Relaxed structures: MnPtSb

In MnPtSb, every Sb atom was replaced by P, Ga, As or Sn. Each began in the structure of MnPtSb, and the atoms and the lattice relaxed within its symmetry.

MnPtSb (F-43m), spin-polarized, relaxed in PBE (CP2K):
{"group": "F-43m", "cell": {"a": 6.271}, "sites": [["Mn", "4b", 0, 0, 0.5], ["Pt", "4d", 0.25, 0.25, 0.75], ["Sb", "4a", 0, 0, 0]]}

MnPtP (F-43m), spin-polarized, relaxed in r2SCAN (VASP):
{"group": "F-43m", "cell": {"a": 5.841}, "sites": [["Mn", "4b", 0, 0, 0.5], ["P", "4a", 0, 0, 0], ["Pt", "4d", 0.25, 0.25, 0.75]]}

MnPtP (F-43m), spin-polarized, relaxed in PBE (CP2K):
{"group": "F-43m", "cell": {"a": 5.869}, "sites": [["Mn", "4b", 0, 0, 0.5], ["P", "4a", 0, 0, 0], ["Pt", "4d", 0.25, 0.25, 0.75]]}

MnPtGa (F-43m), spin-polarized, not the ground state, relaxed in PBEsol (VASP):
{"group": "F-43m", "cell": {"a": 5.897}, "sites": [["Ga", "4a", 0, 0, 0], ["Mn", "4b", 0, 0, 0.5], ["Pt", "4d", 0.25, 0.25, 0.75]]}

MnPtGa (F-43m), spin-polarized, not the ground state, relaxed in r2SCAN (VASP):
{"group": "F-43m", "cell": {"a": 5.981}, "sites": [["Ga", "4a", 0, 0, 0], ["Mn", "4b", 0, 0, 0.5], ["Pt", "4d", 0.25, 0.25, 0.75]]}

MnPtGa (F-43m), spin-polarized, not the ground state, relaxed in PBE (CP2K):
{"group": "F-43m", "cell": {"a": 6.014}, "sites": [["Ga", "4a", 0, 0, 0], ["Mn", "4b", 0, 0, 0.5], ["Pt", "4d", 0.25, 0.25, 0.75]]}

MnPtAs (F-43m), spin-polarized, relaxed in PBEsol (VASP):
{"group": "F-43m", "cell": {"a": 5.924}, "sites": [["As", "4a", 0, 0, 0], ["Mn", "4b", 0, 0, 0.5], ["Pt", "4d", 0.25, 0.25, 0.75]]}

MnPtAs (F-43m), spin-polarized, relaxed in PBE (CP2K):
{"group": "F-43m", "cell": {"a": 6.028}, "sites": [["As", "4a", 0, 0, 0], ["Mn", "4b", 0, 0, 0.5], ["Pt", "4d", 0.25, 0.25, 0.75]]}

MnPtSn (F-43m), spin-polarized, relaxed in PBEsol (VASP):
{"group": "F-43m", "cell": {"a": 6.12}, "sites": [["Mn", "4b", 0, 0, 0.5], ["Pt", "4d", 0.25, 0.25, 0.75], ["Sn", "4a", 0, 0, 0]]}

MnPtSn (F-43m), spin-polarized, relaxed in PBE (CP2K):
{"group": "F-43m", "cell": {"a": 6.263}, "sites": [["Mn", "4b", 0, 0, 0.5], ["Pt", "4d", 0.25, 0.25, 0.75], ["Sn", "4a", 0, 0, 0]]}

MnPtGa (F-43m), held on the lattice of MnPtSb, spin-polarized, relaxed in PBEsol (VASP):
{"group": "F-43m", "cell": {"a": 6.141}, "sites": [["Ga", "4a", 0, 0, 0], ["Mn", "4b", 0, 0, 0.5], ["Pt", "4d", 0.25, 0.25, 0.75]]}

MnPtGa (F-43m), held on the lattice of MnPtSb, spin-polarized, relaxed in r2SCAN (VASP):
{"group": "F-43m", "cell": {"a": 6.213}, "sites": [["Ga", "4a", 0, 0, 0], ["Mn", "4b", 0, 0, 0.5], ["Pt", "4d", 0.25, 0.25, 0.75]]}

MnPtGa (F-43m), held on the lattice of MnPtSb, spin-polarized, relaxed in PBE (CP2K):
{"group": "F-43m", "cell": {"a": 6.271}, "sites": [["Ga", "4a", 0, 0, 0], ["Mn", "4b", 0, 0, 0.5], ["Pt", "4d", 0.25, 0.25, 0.75]]}
